Relaxed structures: PtNiAl2

Biaxial strain was applied to PtNiAl2 in the (010) plane. Positive strain is tensile. The atoms and the rest of the lattice relaxed, so that the only stress is the imposed one.

PtNiAl2 (P21), relaxed in SCAN (VASP):
{"group": "P2_1", "cell": {"a": 4.696, "b": 4.732, "c": 4.7, "beta": 90.3}, "sites": [["Al", "2a", 0.1515, 0.3456, 0.399], ["Al", "2a", 0.3331, 0.6529, 0.9055], ["Ni", "2a", 0.1463, 0.1473, 0.9001], ["Pt", "2a", 0.3464, 0.8542, 0.3902]]}

PtNiAl2 (P21), relaxed in PBE (CP2K):
{"group": "P2_1", "cell": {"a": 4.775, "b": 4.81, "c": 4.779, "beta": 90.38}, "sites": [["Al", "2a", 0.1503, 0.3451, 0.3968], ["Al", "2a", 0.3312, 0.6524, 0.9079], ["Ni", "2a", 0.1474, 0.1474, 0.8989], ["Pt", "2a", 0.3476, 0.855, 0.3912]]}

PtNiAl2 (P21), -1.6% biaxial strain in the (010) plane, relaxed in PBEsol (VASP):
{"group": "P2_1", "cell": {"a": 4.651, "b": 4.826, "c": 4.656, "beta": 90.44}, "sites": [["Al", "2a", 0.1527, 0.346, 0.3936], ["Al", "2a", 0.3294, 0.6504, 0.9068], ["Ni", "2a", 0.1524, 0.1476, 0.8971], ["Pt", "2a", 0.3456, 0.856, 0.3914]]}

PtNiAl2 (P21), -1.6% biaxial strain in the (010) plane, relaxed in SCAN (VASP):
{"group": "P2_1", "cell": {"a": 4.62, "b": 4.794, "c": 4.625, "beta": 90.3}, "sites": [["Al", "2a", 0.1536, 0.3457, 0.3963], ["Al", "2a", 0.3317, 0.6512, 0.9051], ["Ni", "2a", 0.15, 0.1481, 0.8989], ["Pt", "2a", 0.3447, 0.855, 0.3903]]}

PtNiAl2 (P21), -1.6% biaxial strain in the (010) plane, relaxed in PBE (CP2K):
{"group": "P2_1", "cell": {"a": 4.699, "b": 4.874, "c": 4.703, "beta": 90.39}, "sites": [["Al", "2a", 0.1529, 0.3457, 0.394], ["Al", "2a", 0.3291, 0.6509, 0.9069], ["Ni", "2a", 0.1522, 0.1473, 0.8976], ["Pt", "2a", 0.3458, 0.856, 0.3912]]}

PtNiAl2 (P21), -0.8% biaxial strain in the (010) plane, relaxed in PBEsol (VASP):
{"group": "P2_1", "cell": {"a": 4.689, "b": 4.793, "c": 4.693, "beta": 90.44}, "sites": [["Al", "2a", 0.1512, 0.3457, 0.3952], ["Al", "2a", 0.3305, 0.6512, 0.9073], ["Ni", "2a", 0.1502, 0.1477, 0.8983], ["Pt", "2a", 0.3466, 0.8554, 0.3915]]}

PtNiAl2 (P21), -0.8% biaxial strain in the (010) plane, relaxed in SCAN (VASP):
{"group": "P2_1", "cell": {"a": 4.658, "b": 4.762, "c": 4.663, "beta": 90.3}, "sites": [["Al", "2a", 0.1525, 0.3455, 0.3976], ["Al", "2a", 0.3326, 0.6521, 0.9053], ["Ni", "2a", 0.1479, 0.1479, 0.899], ["Pt", "2a", 0.3456, 0.8545, 0.3903]]}

PtNiAl2 (P21), -0.8% biaxial strain in the (010) plane, relaxed in PBE (CP2K):
{"group": "P2_1", "cell": {"a": 4.737, "b": 4.842, "c": 4.741, "beta": 90.39}, "sites": [["Al", "2a", 0.1516, 0.3453, 0.3954], ["Al", "2a", 0.3303, 0.6517, 0.9075], ["Ni", "2a", 0.1494, 0.1474, 0.8979], ["Pt", "2a", 0.3468, 0.8555, 0.3913]]}

PtNiAl2 (P21), +0.8% biaxial strain in the (010) plane, relaxed in PBEsol (VASP):
{"group": "P2_1", "cell": {"a": 4.764, "b": 4.731, "c": 4.769, "beta": 90.44}, "sites": [["Al", "2a", 0.1486, 0.345, 0.3976], ["Al", "2a", 0.3322, 0.6527, 0.908], ["Ni", "2a", 0.1461, 0.148, 0.9003], ["Pt", "2a", 0.3483, 0.8543, 0.3913]]}

PtNiAl2 (P21), +0.8% biaxial strain in the (010) plane, relaxed in SCAN (VASP):
{"group": "P2_1", "cell": {"a": 4.733, "b": 4.704, "c": 4.738, "beta": 90.3}, "sites": [["Al", "2a", 0.1504, 0.3455, 0.4001], ["Al", "2a", 0.3335, 0.6536, 0.9056], ["Ni", "2a", 0.1455, 0.1472, 0.9018], ["Pt", "2a", 0.3471, 0.8537, 0.39]]}

PtNiAl2 (P21), +0.8% biaxial strain in the (010) plane, relaxed in PBE (CP2K):
{"group": "P2_1", "cell": {"a": 4.813, "b": 4.78, "c": 4.817, "beta": 90.39}, "sites": [["Al", "2a", 0.1491, 0.3449, 0.3979], ["Al", "2a", 0.3319, 0.653, 0.9082], ["Ni", "2a", 0.1459, 0.1475, 0.9], ["Pt", "2a", 0.3482, 0.8546, 0.391]]}

PtNiAl2 (P21), +1.6% biaxial strain in the (010) plane, relaxed in PBEsol (VASP):
{"group": "P2_1", "cell": {"a": 4.802, "b": 4.702, "c": 4.807, "beta": 90.44}, "sites": [["Al", "2a", 0.1475, 0.3447, 0.3985], ["Al", "2a", 0.3329, 0.6533, 0.9081], ["Ni", "2a", 0.1442, 0.1482, 0.9011], ["Pt", "2a", 0.3489, 0.8537, 0.391]]}

PtNiAl2 (P21), +1.6% biaxial strain in the (010) plane, relaxed in SCAN (VASP):
{"group": "P2_1", "cell": {"a": 4.771, "b": 4.677, "c": 4.776, "beta": 90.3}, "sites": [["Al", "2a", 0.1495, 0.3454, 0.4009], ["Al", "2a", 0.3337, 0.6541, 0.9058], ["Ni", "2a", 0.1446, 0.147, 0.9023], ["Pt", "2a", 0.3478, 0.8535, 0.3897]]}

PtNiAl2 (P21), +1.6% biaxial strain in the (010) plane, relaxed in PBE (CP2K):
{"group": "P2_1", "cell": {"a": 4.851, "b": 4.752, "c": 4.856, "beta": 90.39}, "sites": [["Al", "2a", 0.148, 0.3447, 0.3989], ["Al", "2a", 0.3325, 0.6535, 0.9084], ["Ni", "2a", 0.1445, 0.1476, 0.9012], ["Pt", "2a", 0.3488, 0.8541, 0.3908]]}

PtNiAl2 (P21), +1.6% biaxial strain in the (010) plane, other dimensions held, relaxed in PBEsol (VASP):
{"group": "P2_1", "cell": {"a": 4.802, "b": 4.761, "c": 4.807, "beta": 90.44}, "sites": [["Al", "2a", 0.149, 0.3448, 0.3985], ["Al", "2a", 0.3325, 0.6531, 0.9079], ["Ni", "2a", 0.1448, 0.1476, 0.9003], ["Pt", "2a", 0.3484, 0.8545, 0.3907]]}

PtNiAl2 (P21), +1.6% biaxial strain in the (010) plane, other dimensions held, relaxed in SCAN (VASP):
{"group": "P2_1", "cell": {"a": 4.771, "b": 4.732, "c": 4.776, "beta": 90.3}, "sites": [["Al", "2a", 0.1507, 0.3452, 0.4009], ["Al", "2a", 0.3338, 0.6539, 0.9055], ["Ni", "2a", 0.1445, 0.1471, 0.9021], ["Pt", "2a", 0.3471, 0.8537, 0.3895]]}

PtNiAl2 (P21), +1.6% biaxial strain in the (010) plane, other dimensions held, relaxed in PBE (CP2K):
{"group": "P2_1", "cell": {"a": 4.851, "b": 4.81, "c": 4.856, "beta": 90.39}, "sites": [["Al", "2a", 0.1495, 0.3447, 0.3987], ["Al", "2a", 0.332, 0.6533, 0.9081], ["Ni", "2a", 0.145, 0.1471, 0.9], ["Pt", "2a", 0.3484, 0.8548, 0.3905]]}
